Relaxed structures: MgSiN2

One point defect at a time was put into MgSiN2: N vacancy; Mg vacancy; Mg-on-Si antisite. The perfect cell has 32 atoms. Its lattice was held, and the atoms relaxed.

A neutral Mg-on-Si antisite in MgSiN2 (I-42d), 32-atom cell, spin-polarized, relaxed in PBEsol (Quantum ESPRESSO):
{"group": "I-4", "cell": {"a": 6.52, "c": 15.991}, "sites": [["Mg", "2a", 0, 0, 0], ["Mg", "4e", 0, 0, 0.2406], ["Mg", "4f", 0, 0.5, 0.0018], ["Mg", "8g", 0.2439, 0.2464, 0.3718], ["N", "8g", 0.0273, 0.7521, 0.926], ["N", "8g", 0.0284, 0.2719, 0.6932], ["N", "8g", 0.0305, 0.7829, 0.4369], ["N", "8g", 0.0331, 0.2855, 0.1867], ["Si", "2b", 0, 0, 0.5], ["Si", "2c", 0, 0.5, 0.25], ["Si", "2d", 0, 0.5, 0.75], ["Si", "8g", 0.2426, 0.2453, 0.6278]]}
